Relaxed structures: Ga2Al3As5

One point defect at a time was put into Ga2Al3As5: Al vacancy (site 2 of 3); As-on-Ga antisite (site 2 of 2); F interstitial. The perfect cell has 30 atoms. Its lattice was held, and the atoms relaxed.

Ga2Al3As5 (Cm), relaxed in PBEsol (VASP):
{"group": "Cm", "cell": {"a": 6.953, "b": 4.014, "c": 16.538, "beta": 98.06}, "sites": [["Al", "2a", 0.2, 0, 0.5997], ["Al", "2a", 0.4003, 0, 0.2001], ["Al", "2a", 0.4997, 0.5, 0.9997], ["As", "2a", 0.0503, 0, 0.15], ["As", "2a", 0.1497, 0.5, 0.9499], ["As", "2a", 0.25, 0, 0.7499], ["As", "2a", 0.3501, 0.5, 0.5501], ["As", "2a", 0.4499, 0, 0.3502], ["Ga", "2a", 0.1, 0.5, 0.8001], ["Ga", "2a", 0.2999, 0.5, 0.4003]]}

A neutral Al vacancy (site 2 of 3) in Ga2Al3As5 (Cm), 30-atom cell, relaxed in r2SCAN (VASP):
29
Lattice="6.0201 -3.4757 0 6.0201 3.4757 0 -2.0067 1.1586 16.3733" pbc="T T T"
Al -0.002 0.004 0.031
Al 4.009 0 0.031
Al 8.025 0.001 0.023
As 6.019 -1.146 0.844
As 4.017 2.315 0.839
As 8.016 2.312 0.844
Ga 6.015 -1.11 3.343
Ga 4.043 2.3 3.331
Ga 7.982 2.298 3.343
As 2.002 1.163 4.111
As 10.027 1.161 4.111
As 6.008 1.166 4.277
Al 2.01 1.164 6.581
Al 10.03 1.153 6.581
As 4.16 0.08 7.288
As 7.878 0.086 7.296
As 6.024 3.309 7.288
Ga 4.037 0.006 9.737
Ga 8.023 0.002 9.739
Ga 6.027 3.452 9.737
As 2.017 -1.162 10.608
As 6.028 -1.166 10.608
As 4.021 2.313 10.615
Al 2.013 -1.156 13.081
Al 6.021 -1.165 13.081
Al 4.01 2.319 13.09
As 4.014 -2.314 13.92
As 2.004 1.156 13.92
As 6.024 1.156 13.908

A neutral Al vacancy (site 2 of 3) in Ga2Al3As5 (Cm), 30-atom cell, relaxed in PBEsol (VASP):
29
Lattice="6.0211 -3.4763 0 6.0211 3.4763 0 -2.007 1.1588 16.3751" pbc="T T T"
Al 6.02 -3.471 0.04
Al 4.009 -0.002 0.04
Al 8.03 -0.001 0.029
As 6.022 -1.143 0.868
As 4.023 2.312 0.866
As 8.015 2.308 0.868
Ga 6.015 -1.086 3.368
Ga 4.067 2.287 3.361
Ga 7.963 2.287 3.368
As 2.002 1.163 4.12
As 10.029 1.161 4.12
As 6.01 1.165 4.403
Al 2.008 1.162 6.594
Al 10.033 1.156 6.594
As 4.225 0.12 7.248
As 6.023 3.234 7.248
As 7.82 0.12 7.258
Ga 4.039 0.009 9.707
Ga 8.019 0.005 9.71
Ga 6.026 3.45 9.707
As 2.019 -1.159 10.581
As 6.027 -1.168 10.581
As 4.017 2.316 10.59
Al 2.014 -1.155 13.066
Al 6.021 -1.167 13.066
Al 4.009 2.32 13.079
As 4.015 -2.313 13.921
As 2.004 1.156 13.921
As 6.026 1.156 13.904

A neutral As-on-Ga antisite (site 2 of 2) in Ga2Al3As5 (Cm), 30-atom cell, relaxed in r2SCAN (VASP):
30
Lattice="6.0201 -3.4757 0 6.0201 3.4757 0 -2.0067 1.1586 16.3733" pbc="T T T"
Al 0.002 -0.001 0.015
Al 4.005 -0.001 0.028
Al 8.024 0.008 0.028
As 1.999 -1.154 0.827
As 6.016 -1.161 0.81
As 4.014 2.322 0.81
Ga 2.008 -1.159 3.271
Ga 6.028 -1.17 3.259
Ga 4.027 2.316 3.259
As 4.01 -2.315 4.071
As 6.026 1.139 4.074
As 2.026 1.163 4.074
Al 3.996 -2.307 6.515
Al 6.019 1.138 6.517
Al 2.024 1.17 6.517
As -0.001 0 7.166
As 4.011 0 7.357
As 8.026 0.002 7.357
As -0.003 0.002 9.801
Ga 4.012 -0.001 9.809
Ga 8.027 0.002 9.809
As 2.093 -1.209 10.706
As 6.02 -1.05 10.706
As 3.919 2.263 10.706
Al 2.014 -1.163 13.148
Al 6.02 -1.146 13.146
Al 4.003 2.311 13.146
As 4.02 -2.321 13.938
As 1.999 1.155 13.947
As 6.019 1.167 13.947

A neutral As-on-Ga antisite (site 2 of 2) in Ga2Al3As5 (Cm), 30-atom cell, relaxed in PBEsol (VASP):
30
Lattice="6.0211 -3.4763 0 6.0211 3.4763 0 -2.007 1.1588 16.3751" pbc="T T T"
Al 0.002 -0.001 0.016
Al 4.005 -0.001 0.029
Al 8.025 0.008 0.029
As 1.999 -1.154 0.834
As 6.017 -1.161 0.816
As 4.014 2.322 0.816
Ga 2.006 -1.158 3.275
Ga 6.028 -1.169 3.262
Ga 4.026 2.316 3.262
As 4.011 -2.316 4.069
As 6.025 1.142 4.074
As 2.024 1.164 4.074
Al 3.994 -2.306 6.516
Al 6.018 1.137 6.519
Al 2.025 1.172 6.519
As -0.002 0.001 7.184
As 4.011 0 7.361
As 8.026 0.003 7.361
As -0.003 0.002 9.799
Ga 4.012 -0.002 9.808
Ga 8.029 0.003 9.808
As 2.088 -1.206 10.7
As 6.022 -1.056 10.697
As 3.925 2.266 10.697
Al 2.015 -1.163 13.145
Al 6.024 -1.15 13.141
Al 4.008 2.311 13.141
As 4.023 -2.322 13.938
As 2.003 1.155 13.946
As 6.022 1.164 13.946

A neutral F interstitial in Ga2Al3As5 (Cm), 30-atom cell, relaxed in r2SCAN (VASP):
31
Lattice="6.0201 -3.4757 0 6.0201 3.4757 0 -2.0067 1.1586 16.3733" pbc="T T T"
Al 5.979 -3.452 0
As 6.128 -1.125 0.804
As 4.038 2.207 0.804
As 1.957 -1.13 0.864
Ga 6.04 -1.153 3.24
Ga 4.018 2.297 3.24
Ga 2.001 -1.155 3.294
As 4.029 -2.326 4.078
As 6.017 1.15 4.116
As 2.013 1.165 4.116
Al 4.019 -2.321 6.547
Al 2.006 1.168 6.573
Al 6.012 1.155 6.573
As 0.007 -0.004 7.368
As 4.001 -0.01 7.369
As 8.029 0.016 7.369
Ga 0.047 -0.027 9.841
Ga 3.955 -0.029 9.844
Ga 8.023 0.065 9.844
As 6.015 -1.157 10.577
As 4.009 2.321 10.577
As 2.002 -1.156 10.817
Al 5.995 -1.155 13.026
Al 3.998 2.337 13.026
Al 1.983 -1.145 13.523
As 5.901 1.107 13.846
As 1.992 1.288 13.846
As 4.088 -2.36 13.882
F 1.932 -1.115 15.414
Al 2.021 1.005 16.323
Al 6.161 1.223 16.323

A neutral F interstitial in Ga2Al3As5 (Cm), 30-atom cell, relaxed in PBEsol (VASP):
31
Lattice="6.0211 -3.4763 0 6.0211 3.4763 0 -2.007 1.1588 16.3751" pbc="T T T"
Al 5.964 -3.444 0.005
As 6.152 -1.115 0.804
As 4.042 2.182 0.804
As 1.944 -1.123 0.873
Ga 6.038 -1.154 3.239
Ga 4.018 2.3 3.239
Ga 1.997 -1.153 3.3
As 4.028 -2.325 4.072
As 6.015 1.149 4.114
As 2.012 1.169 4.114
Al 4.021 -2.321 6.545
Al 2.006 1.169 6.573
Al 6.012 1.154 6.573
As 0.008 -0.004 7.374
As 4.001 -0.011 7.376
As 8.031 0.017 7.376
Ga 0.05 -0.029 9.843
Ga 3.953 -0.031 9.846
Ga 8.025 0.069 9.846
As 6.016 -1.157 10.568
As 4.01 2.321 10.568
As 2.002 -1.156 10.827
Al 5.994 -1.156 13.019
Al 3.998 2.339 13.019
Al 1.982 -1.144 13.492
As 5.904 1.108 13.848
As 1.992 1.286 13.848
As 4.083 -2.357 13.888
F 1.925 -1.111 15.448
Al 2.023 0.971 16.322
Al 6.192 1.239 16.322
